Crystal record: Ag9Zn (P4/m)

This crystal was derived from Ag9Cu (P4/m) by replacing Cu by Zn.

Method
The geometry is from r2SCAN (VASP, 520 eV cutoff) under symmetry constraints. Values from PBEsol (VASP) and the machine-learned potential SevenNet-0 follow a separate relaxation.

Computing times, on virtual CPUs of a shared AMD EPYC server
Method | k-points | One run
r2SCAN (VASP) | 5×5×8 | 3.8 min on 4 CPUs
PBEsol (VASP) | 5×5×8 | 3 min on 1 CPU
MVS (VASP) | 5×5×8 | 3.3 min on 4 CPUs
SevenNet-0 | n/a | under 1 s on 1 CPU
One run is the wall time to compute the 10-atom cell from scratch, at fixed geometry with those k-points, plus any analysis of its bands, orbitals and charges, which differs between methods.

The density of states is a broadened average over interpolated bands, and can be 20% or more from the value at the Fermi level itself.

Structure
data_Ag9Zn
_symmetry_space_group_name_H-M 'P4/m'
_symmetry_Int_Tables_number 83
_cell_length_a 6.423
_cell_length_b 6.423
_cell_length_c 4.119
_cell_angle_alpha 90
_cell_angle_beta 90
_cell_angle_gamma 90
loop_
_atom_site_label
_atom_site_fract_x
_atom_site_fract_y
_atom_site_fract_z
Zn1 0 0 0
Ag1 0.5 0.5 0.5
Ag2 0.1988 0.3932 0
Ag3 0.2973 0.0977 0.5

Properties
Property | r2SCAN | PBEsol | SevenNet-0
Formation energy (eV/atom) | −0.003 | −0.014 | −0.011
Volume per atom (Å³) | 17.00 | 16.37 | 17.75
Bulk modulus (GPa) | n/a | n/a | 88
Density of states at E_F (states/eV per atom) | 0.27 | 0.27 | n/a

It has no band gap in r2SCAN, and the states at the Fermi level are mainly Ag d, Ag p and Ag s.

Stability
At 0 K, SevenNet-0 finds no imaginary vibration in a supercell of 80 atoms.